Crystal record: TiPtGe (P63mc)

This crystal was built from ZrPtGe (P63mc) by replacing Zr by Ti.

How was it computed?
The geometry is from r2SCAN (our DFT code, 500 eV cutoff) under symmetry constraints. Values from PBEsol (our DFT code) follow a separate relaxation.

Computing times, on virtual CPUs of a shared AMD EPYC server
Method | k-points | One run
r2SCAN (our DFT code) | 10×10×5 | 41 s on 1 CPU
PBEsol (our DFT code) | 10×10×5 | 29 s on 1 CPU
r2SCAN+rVV10 (VASP) | 10×10×5 | not given
HSE06 (our DFT code) | 8×8×4 | 54 s on 4 CPUs
PBEsol+DMFT (w2dynamics) | 14×14×8 | not given
One run is the wall time to compute the 6-atom cell from scratch, at fixed geometry with those k-points, plus any analysis of its bands, orbitals and charges, which differs between methods. DMFT's k-points and times are for primitive cells, which can have fewer atoms, and one run covers its bands and all the iterations of its loop.

The plasma energy is the unscreened one, from the bands' slopes on the Fermi surface, which was sampled on a fine grid of its own, and not on the k-mesh. It is not the plasmon's energy, which is shifted by transitions between bands. Among metals that have been measured, Drude fits to optical data mostly come within 10% of such values for simple and noble metals. They are up to about 40% lower for transition metals and their compounds, and lower still for strongly correlated ones. The mean over directions is a root mean square. Spin-orbit coupling can matter with Pt: in tests on metals with 5d elements, it lowered the plasma energy by 5% typically and 17% at most. The resistivity is only the part that phonons cause in a perfect, ordered crystal, by the Boltzmann equation with harmonic phonons and no thermal expansion. In tests, half of 74 compounds measured 1.1 to 2 times r2SCAN's value, or 1.2 to 2.1 times PBEsol's, in part from their defects. A quarter measured more, carbides often several times as much, and a few about a third less than was computed. Spin-orbit coupling is left out, and can matter with Pt: in tests with Ta, W, Re, Ir and Pt, leaving it out put the resistivity 4 to 36% low. The mean over directions is the inverse of the mean conductivity, and is near a polycrystal's value.

Where are the atoms?
Hexagonal, P63mc (No. 186), with a = 4.191 Å, c = 6.417 Å
Ge 2b (2/3, 1/3, 0.273)
Ti 2a (0, 0, 0.004)
Pt 2b (1/3, 2/3, 0.167)

What does the calculation predict?
Property | r2SCAN | PBEsol
Formation energy (eV/atom) | −0.840 | −0.818
Volume per atom (Å³) | 16.27 | 15.83
Resistivity from phonons at 300 K (mean over directions), in μΩ cm | n/a | 58.0
Drude plasma energy (mean over directions), in eV | 1.74 | 2.19

It has no band gap in r2SCAN, and the states at the Fermi level are mainly Ti d. It has none in HSE06 either. With a finer grid through the Fermi surface, r2SCAN gives a Drude plasma energy (mean over directions) of 1.69 eV. mBEEF in the program VASP has no result, as its relaxation didn't settle in 14 steps. Dynamical mean-field theory (PBEsol+DMFT in w2dynamics; U = 3.7 eV and J = 0.57 eV on Ti d) describes the paramagnet at 600 K. Such results depend on U and J. The paramagnet is a Fermi liquid. It has a mass enhancement of 1.2 and no large unscreened d moment.

What has been measured?
A sample of this composition has been made, with a cell that fits Pnma (Ackerbauer, 2009).

What is known of its stability?
At 0 K, r2SCAN finds no imaginary vibration in a supercell of 192 atoms.